Relaxed structures: In2Al2PSb3

Films of In2Al2PSb3 with (010) faces were cut to different thicknesses. Each has the bulk's composition, and bare surfaces. Indices refer to the conventional cell of the ordered crystal (Cm). The in-plane lattice was held at the bulk's, and all atoms relaxed.

In2Al2PSb3 (Cm), relaxed in PBEsol:
{"group": "Cm", "cell": {"a": 14.481, "b": 4.37, "c": 7.526, "beta": 99.86}, "sites": [["Al", "2a", 0.0024, 0, 0.9969], ["Al", "2a", 0.2564, 0, 0.7318], ["In", "2a", 0.2539, 0.5, 0.2674], ["In", "2a", 0.4865, 0, 0.5043], ["P", "2a", 0.3077, 0, 0.4467], ["Sb", "2a", 0.0573, 0.5, 0.1827], ["Sb", "2a", 0.0697, 0, 0.6946], ["Sb", "2a", 0.3161, 0.5, 0.9256]]}

In2Al2PSb3 (Cm), relaxed in r2SCAN:
{"group": "Cm", "cell": {"a": 14.544, "b": 4.387, "c": 7.563, "beta": 99.82}, "sites": [["Al", "2a", 0.0023, 0, 0.9966], ["Al", "2a", 0.2562, 0, 0.7321], ["In", "2a", 0.2539, 0.5, 0.2673], ["In", "2a", 0.4869, 0, 0.5038], ["P", "2a", 0.3077, 0, 0.4482], ["Sb", "2a", 0.0572, 0.5, 0.1817], ["Sb", "2a", 0.0696, 0, 0.695], ["Sb", "2a", 0.3163, 0.5, 0.9252]]}

The (010) surface of In2Al2PSb3 (Cm), 4.4 Å film, relaxed in HSE06:
16
Lattice="7.5532 0.0044 0 -2.4812 14.3119 0 0 0 15.1853" pbc="T T F"
Sb 3.668 13.465 6.012
Sb -1.334 9.562 6.122
Sb 1.021 5.951 6.239
P 3.494 2.67 6.576
In 3.958 10.909 7.143
In 3.918 0.287 7.298
Al -1.028 7.225 7.337
Al 1.546 3.614 7.42
Al 0.212 0.069 7.849
Al 0.306 10.77 7.765
In 2.677 7.443 7.888
In 5.199 3.753 8.043
P 2.254 9.826 8.609
Sb -0.22 13.107 8.947
Sb -0.093 2.406 9.063
Sb 4.909 6.309 9.173

The (010) surface of In2Al2PSb3 (Cm), 4.4 Å film, relaxed in PBEsol:
16
Lattice="7.526 0.0001 0 -2.4804 14.2671 0 0 0 15.1853" pbc="T T F"
Sb 3.632 13.405 6
Sb -1.343 9.526 6.124
Sb 1.012 5.936 6.23
P 3.48 2.657 6.547
In 3.943 10.875 7.171
In 3.91 0.29 7.31
Al 1.547 3.608 7.428
Al -1.023 7.205 7.364
Al 0.218 0.071 7.821
Al 0.306 10.742 7.757
In 2.67 7.423 7.875
In 5.183 3.742 8.014
P 2.24 9.791 8.638
Sb -0.228 13.069 8.955
Sb -0.103 2.393 9.062
Sb 4.872 6.272 9.186

The (010) surface of In2Al2PSb3 (Cm), 4.4 Å film, relaxed in r2SCAN:
16
Lattice="7.563 0.0033 0 -2.4866 14.3302 0 0 0 15.1853" pbc="T T F"
Sb 3.672 13.482 6.011
Sb -1.339 9.573 6.124
Sb 1.02 5.956 6.241
P 3.494 2.673 6.581
In 3.962 10.924 7.145
In 3.928 0.288 7.304
Al -1.03 7.234 7.337
Al 1.548 3.619 7.422
Al 0.213 0.069 7.848
Al 0.305 10.784 7.763
In 2.685 7.453 7.882
In 5.206 3.759 8.04
P 2.251 9.838 8.605
Sb -0.223 13.121 8.945
Sb -0.096 2.407 9.061
Sb 4.915 6.317 9.174

The (010) surface of In2Al2PSb3 (Cm), 6.6 Å film, relaxed in HSE06:
24
Lattice="7.5532 0.0044 0 -2.4812 14.3119 0 0 0 17.3706" pbc="T T F"
Sb 1.356 6.182 6.141
Sb 3.834 13.524 6.201
Sb -1.083 9.795 6.269
P 3.626 2.762 6.414
In 3.816 0.289 6.865
Al -0.917 7.245 6.912
In 3.912 10.808 6.943
Al 1.564 3.661 6.97
Sb -0.124 2.486 8.685
In 4.705 3.414 8.685
Sb 4.959 6.231 8.685
In 2.279 7.179 8.685
P 2.295 9.784 8.685
Al -0.024 10.467 8.685
Sb -0.27 13.172 8.685
Al 4.763 14.101 8.685
Al 1.564 3.661 10.401
In 3.912 10.808 10.428
In 3.816 0.289 10.505
Al -0.917 7.245 10.458
P 3.626 2.762 10.957
Sb -1.083 9.795 11.102
Sb 1.356 6.182 11.23
Sb 3.834 13.524 11.17

The (010) surface of In2Al2PSb3 (Cm), 6.6 Å film, relaxed in PBEsol:
24
Lattice="7.526 0.0001 0 -2.4804 14.2671 0 0 0 17.3706" pbc="T T F"
Sb 1.369 6.168 6.141
Sb 3.811 13.483 6.192
Sb -1.075 9.774 6.261
P 3.621 2.755 6.402
In 3.801 0.289 6.888
Al -0.901 7.23 6.94
Al 1.562 3.654 6.996
In 3.904 10.779 6.963
Sb -0.144 2.464 8.685
In 4.66 3.384 8.685
Sb 4.924 6.2 8.685
In 2.249 7.156 8.685
P 2.278 9.75 8.685
Al -0.041 10.414 8.685
Sb -0.293 13.115 8.685
Al 4.705 14.028 8.685
Al 1.562 3.654 10.375
Al -0.901 7.23 10.431
In 3.904 10.779 10.408
In 3.801 0.289 10.482
P 3.621 2.755 10.969
Sb -1.075 9.774 11.109
Sb 1.369 6.168 11.23
Sb 3.811 13.483 11.178

The (010) surface of In2Al2PSb3 (Cm), 6.6 Å film, relaxed in r2SCAN:
24
Lattice="7.563 0.0033 0 -2.4866 14.3302 0 0 0 17.3706" pbc="T T F"
Sb 1.359 6.19 6.135
Sb 3.838 13.539 6.197
Sb -1.091 9.808 6.263
P 3.632 2.767 6.411
In 3.824 0.291 6.864
Al -0.919 7.255 6.902
In 3.91 10.818 6.942
Al 1.57 3.668 6.962
Sb -0.119 2.492 8.685
In 4.713 3.418 8.685
Sb 4.972 6.241 8.685
In 2.283 7.182 8.685
P 2.285 9.791 8.685
Al -0.031 10.479 8.685
Sb -0.273 13.187 8.685
Al 4.767 14.119 8.685
Al 1.57 3.668 10.409
In 3.91 10.818 10.428
In 3.824 0.291 10.507
Al -0.919 7.255 10.469
P 3.632 2.767 10.96
Sb -1.091 9.808 11.107
Sb 1.359 6.19 11.236
Sb 3.838 13.539 11.174

The (010) surface of In2Al2PSb3 (Cm), 8.7 Å film, relaxed in HSE06:
32
Lattice="7.5532 0.0044 0 -2.4812 14.3119 0 0 0 19.5559" pbc="T T F"
Sb 1.284 6.17 6.061
Sb 3.872 13.512 6.094
Sb -1.116 9.766 6.259
P 3.671 2.793 6.465
In 3.946 0.333 6.972
Al -0.91 7.25 7.044
Al 1.621 3.72 7.058
In 3.966 10.874 7.089
Al 4.936 14.202 8.45
In 2.328 7.226 8.493
Al 0.043 10.536 8.555
In 4.806 3.456 8.659
P 2.319 9.806 8.722
Sb -0.152 13.229 8.735
Sb -0.024 2.542 8.758
Sb 4.969 6.271 8.831
Sb 3.728 13.427 10.725
P 3.56 2.65 10.834
Sb 1.088 6.073 10.821
Sb -1.265 9.698 10.798
In 3.565 10.612 10.897
Al 1.284 3.38 11
In 3.569 0.07 11.063
Al 6.176 7.046 11.106
Al 0.331 0.094 12.512
In 5.207 3.719 12.467
Al 0.381 10.876 12.498
In 2.706 7.489 12.584
P 2.43 9.949 13.091
Sb 0.125 2.61 13.296
Sb 5.113 6.356 13.462
Sb 0.043 13.325 13.495

The (010) surface of In2Al2PSb3 (Cm), 8.7 Å film, relaxed in PBEsol:
32
Lattice="7.526 0.0001 0 -2.4804 14.2671 0 0 0 19.5559" pbc="T T F"
Sb 1.288 6.158 6.052
Sb 3.84 13.459 6.078
Sb -1.115 9.74 6.261
P 3.67 2.785 6.463
In 3.94 0.334 7.013
Al 1.627 3.722 7.084
Al -0.89 7.234 7.082
In 3.957 10.847 7.123
Al 4.895 14.142 8.432
In 2.305 7.201 8.489
Al 0.029 10.491 8.562
In 4.781 3.437 8.667
P 2.301 9.769 8.73
Sb -0.033 2.526 8.758
Sb 4.937 6.246 8.848
Sb -0.17 13.178 8.754
Sb 3.697 13.38 10.708
P 3.541 2.636 10.825
Sb 1.071 6.044 10.801
Sb -1.273 9.66 10.798
In 3.54 10.57 10.889
Al 1.269 3.358 10.994
In 3.545 0.068 11.067
Al 6.135 7.008 11.124
In 5.197 3.714 12.432
Al 0.351 0.1 12.474
In 2.7 7.468 12.543
Al 0.387 10.856 12.472
P 2.429 9.919 13.093
Sb 0.125 2.607 13.295
Sb 5.08 6.326 13.478
Sb 0.048 13.292 13.504

The (010) surface of In2Al2PSb3 (Cm), 8.7 Å film, relaxed in r2SCAN:
32
Lattice="7.563 0.0033 0 -2.4866 14.3302 0 0 0 19.5559" pbc="T T F"
Sb 1.29 6.18 6.055
Sb 3.879 13.528 6.093
Sb -1.12 9.78 6.26
P 3.675 2.799 6.459
In 3.956 0.336 6.966
Al 1.624 3.725 7.042
Al -0.912 7.258 7.027
In 3.965 10.885 7.088
In 2.328 7.231 8.497
Al 4.94 14.218 8.453
Al 0.04 10.548 8.562
Sb -0.024 2.546 8.743
In 4.811 3.46 8.659
P 2.314 9.816 8.723
Sb -0.154 13.244 8.726
Sb 4.978 6.28 8.82
Sb 3.735 13.445 10.736
P 3.557 2.651 10.833
Sb 1.089 6.078 10.83
Sb -1.268 9.711 10.813
In 3.567 10.625 10.897
Al 1.283 3.382 10.994
In 3.571 0.066 11.059
Al 6.183 7.053 11.102
Al 0.331 0.092 12.529
In 5.208 3.72 12.468
Al 0.38 10.89 12.514
In 2.713 7.501 12.59
P 2.431 9.964 13.096
Sb 0.123 2.615 13.296
Sb 5.122 6.362 13.463
Sb 0.046 13.345 13.501

The (010) surface of In2Al2PSb3 (Cm), 10.9 Å film, relaxed in HSE06:
40
Lattice="7.5532 0.0044 0 -2.4812 14.3119 0 0 0 21.7412" pbc="T T F"
Sb 1.361 6.193 6.062
Sb 3.903 13.541 6.174
Sb -1.073 9.807 6.284
P 3.7 2.825 6.484
In 3.945 0.363 6.926
Al 1.638 3.731 7.037
Al -0.858 7.269 6.96
In 3.995 10.888 7.102
In 2.37 7.236 8.523
Al 0.059 10.548 8.607
Sb -0.167 13.228 8.631
Al 4.917 14.193 8.57
Sb -0.032 2.546 8.714
In 4.812 3.468 8.712
Sb 5.009 6.273 8.698
P 2.338 9.813 8.729
In 3.568 0.09 10.871
P 3.584 2.672 10.871
Al 1.319 3.431 10.871
Sb 1.202 6.129 10.871
Al 6.283 7.101 10.871
Sb -1.2 9.76 10.871
In 3.583 10.593 10.871
Sb 3.738 13.436 10.871
Sb -0.032 2.546 13.027
In 4.812 3.468 13.029
Sb 5.009 6.273 13.043
P 2.338 9.813 13.012
Al 0.059 10.548 13.134
Sb -0.167 13.228 13.11
In 2.37 7.236 13.218
Al 4.917 14.193 13.171
In 3.995 10.888 14.639
Al 1.638 3.731 14.704
In 3.945 0.363 14.815
Al -0.858 7.269 14.781
P 3.7 2.825 15.257
Sb -1.073 9.807 15.458
Sb 3.903 13.541 15.567
Sb 1.361 6.193 15.679

The (010) surface of In2Al2PSb3 (Cm), 10.9 Å film, relaxed in PBEsol:
40
Lattice="7.526 0.0001 0 -2.4804 14.2671 0 0 0 21.7412" pbc="T T F"
Sb 1.373 6.181 6.062
Sb 3.879 13.495 6.174
Sb -1.071 9.786 6.285
P 3.699 2.824 6.487
In 3.94 0.37 6.963
Al -0.837 7.254 6.991
Al 1.641 3.731 7.07
In 3.988 10.862 7.141
In 2.348 7.21 8.529
Al 0.048 10.505 8.612
Sb -0.181 13.177 8.637
Al 4.876 14.132 8.573
Sb -0.045 2.53 8.717
In 4.783 3.448 8.725
Sb 4.98 6.246 8.701
P 2.322 9.775 8.738
In 3.545 0.086 10.871
P 3.565 2.656 10.871
Al 1.305 3.412 10.871
Sb 1.195 6.103 10.871
Al 6.251 7.071 10.871
Sb -1.206 9.73 10.871
In 3.561 10.552 10.871
Sb 3.706 13.387 10.871
Sb -0.045 2.53 13.024
In 4.783 3.448 13.017
Sb 4.98 6.246 13.04
P 2.322 9.775 13.003
Al 0.048 10.505 13.129
Sb -0.181 13.177 13.104
In 2.348 7.21 13.212
Al 4.876 14.132 13.169
In 3.988 10.862 14.6
Al 1.641 3.731 14.671
In 3.94 0.37 14.778
Al -0.837 7.254 14.75
P 3.699 2.824 15.255
Sb -1.071 9.786 15.456
Sb 3.879 13.495 15.567
Sb 1.373 6.181 15.679

The (010) surface of In2Al2PSb3 (Cm), 10.9 Å film, relaxed in r2SCAN:
40
Lattice="7.563 0.0033 0 -2.4866 14.3302 0 0 0 21.7412" pbc="T T F"
Sb 1.364 6.201 6.054
Sb 3.907 13.558 6.167
Sb -1.078 9.82 6.277
P 3.705 2.831 6.481
In 3.954 0.366 6.924
Al -0.858 7.279 6.946
Al 1.642 3.736 7.026
In 3.995 10.9 7.098
In 2.373 7.242 8.521
Al 0.056 10.561 8.605
Sb -0.169 13.243 8.626
Al 4.921 14.21 8.567
Sb -0.03 2.549 8.705
In 4.819 3.472 8.712
Sb 5.019 6.283 8.69
P 2.333 9.824 8.727
In 3.573 0.089 10.871
P 3.583 2.675 10.871
Al 1.319 3.434 10.871
Sb 1.202 6.134 10.871
Al 6.29 7.108 10.871
Sb -1.205 9.77 10.871
In 3.584 10.604 10.871
Sb 3.74 13.453 10.871
Sb -0.03 2.549 13.036
In 4.819 3.472 13.029
P 2.333 9.824 13.014
Sb 5.019 6.283 13.051
Al 0.056 10.561 13.136
Sb -0.169 13.243 13.115
In 2.373 7.242 13.22
Al 4.921 14.21 13.174
In 3.995 10.9 14.643
Al 1.642 3.736 14.715
In 3.954 0.366 14.817
Al -0.858 7.279 14.795
P 3.705 2.831 15.26
Sb -1.078 9.82 15.464
Sb 3.907 13.558 15.574
Sb 1.364 6.201 15.688
